Relaxed structures: HfTa2Nb2C5

Films of HfTa2Nb2C5 with (010) faces were cut to different thicknesses. Each has the bulk's composition, and bare surfaces. Indices refer to the conventional cell of the ordered crystal (Imm2). The in-plane lattice was held at the bulk's, and all atoms relaxed.

HfTa2Nb2C5 (Imm2), relaxed in PBEsol:
{"group": "Imm2", "cell": {"a": 3.163, "b": 4.475, "c": 15.822}, "sites": [["C", "2b", 0, 0.5, 0.001], ["C", "2b", 0, 0.5, 0.1986], ["C", "2b", 0, 0.5, 0.401], ["C", "2b", 0, 0.5, 0.5972], ["C", "2b", 0, 0.5, 0.8019], ["Hf", "2a", 0, 0, 0.2006], ["Nb", "2a", 0, 0, 0.4009], ["Nb", "2a", 0, 0, 0.802], ["Ta", "2a", 0, 0, 0.5989], ["Ta", "2a", 0, 0, 0.9979]]}

HfTa2Nb2C5 (Imm2), relaxed in r2SCAN:
{"group": "Imm2", "cell": {"a": 3.183, "b": 4.505, "c": 15.919}, "sites": [["C", "2b", 0, 0.5, 0.0013], ["C", "2b", 0, 0.5, 0.1982], ["C", "2b", 0, 0.5, 0.4014], ["C", "2b", 0, 0.5, 0.5971], ["C", "2b", 0, 0.5, 0.8017], ["Hf", "2a", 0, 0, 0.2006], ["Nb", "2a", 0, 0, 0.4009], ["Nb", "2a", 0, 0, 0.8024], ["Ta", "2a", 0, 0, 0.5988], ["Ta", "2a", 0, 0, 0.9976]]}

The (010) surface of HfTa2Nb2C5 (Imm2), 4.5 Å film, relaxed in PBEsol:
20
Lattice="15.8215 0 0 0 3.1628 0 0 0 15.2376" pbc="T T F"
C 3.111 0 6.397
C 6.403 0 6.431
Hf 4.735 1.581 6.412
C 9.518 0 6.495
C 15.764 0 6.526
C 12.675 0 6.603
Nb 1.533 1.581 6.584
Ta 7.989 1.581 6.599
Nb 11.081 1.581 6.701
Ta 14.211 1.581 6.702
Nb 3.17 0 8.537
Ta 6.3 0 8.535
Ta 0.078 0 8.639
C 4.764 1.581 8.634
Nb 9.444 0 8.654
C 1.607 1.581 8.743
C 7.853 1.581 8.712
Hf 12.646 0 8.826
C 11.022 1.581 8.841
C 14.314 1.581 8.806

The (010) surface of HfTa2Nb2C5 (Imm2), 4.5 Å film, relaxed in r2SCAN:
20
Lattice="15.9189 0 0 0 3.1826 0 0 0 15.2376" pbc="T T F"
C 3.137 0 6.393
C 6.442 0 6.439
Hf 4.762 1.591 6.401
C 9.572 0 6.487
C 15.854 0 6.527
C 12.758 0 6.612
Nb 1.541 1.591 6.577
Ta 8.046 1.591 6.598
Nb 11.144 1.591 6.698
Ta 14.297 1.591 6.7
Nb 3.185 0 8.539
Ta 6.338 0 8.537
Ta 0.087 0 8.639
C 4.799 1.591 8.625
Nb 9.501 0 8.661
C 7.895 1.591 8.711
Hf 12.721 0 8.837
C 1.613 1.591 8.751
C 11.096 1.591 8.845
C 14.401 1.591 8.798

The (010) surface of HfTa2Nb2C5 (Imm2), 6.7 Å film, relaxed in PBEsol:
30
Lattice="15.8215 0 0 0 3.1628 0 0 0 17.4752" pbc="T T F"
C 3.117 0 6.447
C 9.49 0 6.432
C 12.677 0 6.44
C 6.395 0 6.475
C 15.787 0 6.464
Hf 4.745 1.581 6.539
Nb 11.062 1.581 6.647
Ta 14.245 1.581 6.649
Nb 1.558 1.581 6.665
Ta 7.943 1.581 6.671
Ta 0.043 0 8.738
Nb 3.155 0 8.738
Ta 6.31 0 8.738
Nb 9.491 0 8.738
Hf 12.639 0 8.738
C 1.574 1.581 8.738
C 4.757 1.581 8.738
C 7.897 1.581 8.738
C 11.054 1.581 8.738
C 14.277 1.581 8.738
Nb 1.558 1.581 10.81
Ta 7.943 1.581 10.804
Nb 11.062 1.581 10.828
Ta 14.245 1.581 10.826
Hf 4.745 1.581 10.937
C 3.117 0 11.029
C 6.395 0 11.001
C 9.49 0 11.043
C 12.677 0 11.035
C 15.787 0 11.011

The (010) surface of HfTa2Nb2C5 (Imm2), 6.7 Å film, relaxed in r2SCAN:
30
Lattice="15.9189 0 0 0 3.1826 0 0 0 17.4752" pbc="T T F"
C 3.141 0 6.431
C 9.542 0 6.413
C 12.761 0 6.434
C 6.434 0 6.47
C 15.879 0 6.452
Hf 4.773 1.591 6.522
Nb 11.126 1.591 6.637
Ta 14.335 1.591 6.641
Nb 1.569 1.591 6.656
Ta 7.993 1.591 6.664
Ta 0.046 0 8.738
Nb 3.172 0 8.738
Ta 6.345 0 8.738
Nb 9.551 0 8.738
Hf 12.715 0 8.738
C 1.579 1.591 8.738
C 4.791 1.591 8.738
C 7.943 1.591 8.738
C 11.127 1.591 8.738
C 14.365 1.591 8.738
Nb 1.569 1.591 10.819
Ta 7.993 1.591 10.812
Nb 11.126 1.591 10.839
Ta 14.335 1.591 10.834
C 3.141 0 11.044
C 6.434 0 11.005
C 12.761 0 11.042
C 15.879 0 11.023
Hf 4.773 1.591 10.953
C 9.542 0 11.062

The (010) surface of HfTa2Nb2C5 (Imm2), 9.0 Å film, relaxed in PBEsol:
40
Lattice="15.8215 0 0 0 3.1628 0 0 0 19.7128" pbc="T T F"
C 3.106 0 6.452
C 6.404 0 6.47
C 9.497 0 6.485
C 12.672 0 6.465
C 15.786 0 6.492
Hf 4.749 1.581 6.508
Nb 1.542 1.581 6.648
Ta 7.949 1.581 6.666
Nb 11.078 1.581 6.654
Ta 14.235 1.581 6.662
C 1.568 1.581 8.686
C 4.761 1.581 8.66
C 7.901 1.581 8.705
C 11.055 1.581 8.71
C 14.271 1.581 8.722
Ta 0.026 0 8.81
Nb 3.161 0 8.763
Ta 6.32 0 8.769
Nb 9.486 0 8.823
Hf 12.646 0 8.805
Nb 1.575 1.581 10.89
Hf 4.736 1.581 10.908
Ta 7.937 1.581 10.903
Nb 11.072 1.581 10.949
Ta 14.231 1.581 10.944
C 3.144 0 11.003
C 6.36 0 10.99
C 9.479 0 11.027
C 15.812 0 11.007
C 12.671 0 11.053
Ta 0.039 0 13.047
Nb 3.167 0 13.059
Ta 6.324 0 13.051
Nb 9.453 0 13.065
Hf 12.66 0 13.205
C 1.586 1.581 13.227
C 4.762 1.581 13.248
C 7.876 1.581 13.22
C 14.315 1.581 13.243
C 11.017 1.581 13.261

The (010) surface of HfTa2Nb2C5 (Imm2), 9.0 Å film, relaxed in r2SCAN:
40
Lattice="15.9189 0 0 0 3.1826 0 0 0 19.7128" pbc="T T F"
C 3.127 0 6.43
C 6.446 0 6.456
C 9.551 0 6.463
C 12.755 0 6.453
C 15.879 0 6.476
Hf 4.779 1.591 6.487
Nb 1.553 1.591 6.629
Nb 11.143 1.591 6.636
Ta 14.325 1.591 6.649
Ta 7.998 1.591 6.651
C 4.795 1.591 8.648
C 1.572 1.591 8.669
C 7.947 1.591 8.693
C 11.127 1.591 8.695
C 14.359 1.591 8.712
Ta 0.028 0 8.81
Nb 3.181 0 8.76
Ta 6.358 0 8.765
Nb 9.542 0 8.824
Hf 12.724 0 8.803
Nb 1.582 1.591 10.888
Hf 4.764 1.591 10.91
Ta 7.988 1.591 10.902
Ta 14.317 1.591 10.947
C 3.167 0 11.018
C 6.4 0 11
C 9.532 0 11.044
C 15.906 0 11.02
Nb 11.141 1.591 10.952
C 12.755 0 11.065
Ta 0.038 0 13.062
Nb 3.184 0 13.076
Ta 6.365 0 13.063
Nb 9.512 0 13.084
Hf 12.738 0 13.226
C 7.92 1.591 13.237
C 1.592 1.591 13.25
C 4.795 1.591 13.26
C 11.087 1.591 13.283
C 14.406 1.591 13.257
